Computed properties of ZrSi5C6 (P3m1)

ZrSi5C6 was derived from SnSi5C6 (P3m1; itself made from SiC by substitution) by replacing Sn by Zr.

How was it computed?
We optimised the atoms and lattice with plane-wave LDA in VASP, keeping the symmetry. We then ran the hybrid HSE06@PBE (GPAW) on the result. For comparison we relaxed it with the machine-learned potential PET-OMAD-S.

Computing times, on virtual CPUs of a shared server
Method | k-points | One run
LDA (VASP) | 13×13×2 | not given
HSE06@PBE (GPAW) | 7×7×1 | 2.4 min on 2 CPUs
PET-OMAD-S | n/a | under 1 s on 1 CPU
One run is the wall time to compute the 12-atom cell from scratch, at fixed geometry with those k-points, plus any analysis of its bands, orbitals and charges, which differs between methods.

A machine-learned potential finds that this structure, once disturbed, distorts and gains at least 55 meV per atom. The formation energy's elemental references include diamond-cubic C.

Where are the atoms?
The crystal is trigonal (P3m1). Its primitive cell in extended XYZ format, in Å:
12
Lattice="1.5673 2.7146 0 1.5673 -2.7146 0 0 0 -15.6449" pbc="T T T"
C 1.567 -0.905 -13.624
C 1.567 -0.905 -6.187
C 1.567 0.905 -11.134
C 0 0 -2.964
C 0 0 -8.638
C 1.567 0.905 -0.481
Si 1.567 0.905 -13.027
Si 0 0 -10.532
Si 1.567 0.905 -2.384
Si 1.567 -0.905 -8.031
Si 1.567 -0.905 -15.523
Zr 0 0 -5.198

What does the calculation predict?
Property | Method and value
Band gap (eV) | LDA gives 0.67, HSE06@PBE gives 1.44
Formation energy (eV/atom) | LDA gives −0.123, PET-OMAD-S gives −0.133
Volume per atom (Å³) | LDA gives 11.09, PET-OMAD-S gives 11.26
Harmonic-mean electron mass (m_e) | LDA gives 0.300

In LDA the gap is direct; the valence edge is mainly C p; the conduction edge is mainly Zr d. The tight-binding model GFN1-xTB disagrees on the harmonic-mean electron mass, giving 2.388 m_e.

What is known of its stability?
At 0 K, PET-OMAD-S finds it unstable, with imaginary vibration at the zone centre (down to 83i cm⁻¹).